Monoclinic Au7In3 from first principles

This crystal was built from Ag7In3 (C2; itself made from Ag by substitution) by replacing Ag by Au.

The geometry is from PBE (VASP, 500 eV cutoff) under symmetry constraints. Values from the machine-learned potential PET-OMat-S and revTPSS (VASP) follow a separate relaxation.

Computing times, on virtual CPUs of a shared server
Method | k-points | One run
PBE (VASP) | 8×8×5 | 2.2 min on 8 CPUs
revTPSS (VASP) | 8×8×5 | 2.5 min on 16 CPUs
PET-OMat-S | n/a | under 1 s on 1 CPU
One run is the wall time to compute the 10-atom cell from scratch, at fixed geometry with those k-points, plus any analysis of its bands, orbitals and charges, which differs between methods.

The density of states is a broadened average over interpolated bands, and can be 20% or more from the value at the Fermi level itself.

The crystal is monoclinic (C2). Its primitive cell in extended XYZ format, in Å:
10
Lattice="5.0932 -2.5785 -0.1141 5.0932 2.5785 -0.1141 -3.0125 0 7.4489" pbc="T T T"
Au 1.31 -0.373 4.362
Au 4.563 1.27 6.503
Au 5.864 -0.373 2.859
Au 6.998 -0.233 5.722
Au 2.611 1.27 0.718
Au 0.176 -0.233 1.499
Au 3.587 1.313 3.61
In 5.093 -0.162 -0.114
In 2.934 -1.24 2.1
In 4.24 -1.24 5.121

Property | Method and value
Formation energy (eV/atom) | PBE gives −0.115, PET-OMat-S gives −0.132
Volume per atom (Å³) | PBE gives 19.39, PET-OMat-S gives 19.43, revTPSS gives 18.21
Bulk modulus (GPa) | PET-OMat-S gives 85
Density of states at E_F (states/eV per atom) | PBE gives 0.28, revTPSS gives 0.25

It has no band gap in PBE.

At 0 K, PET-OMat-S finds no imaginary vibration in a supercell of 80 atoms.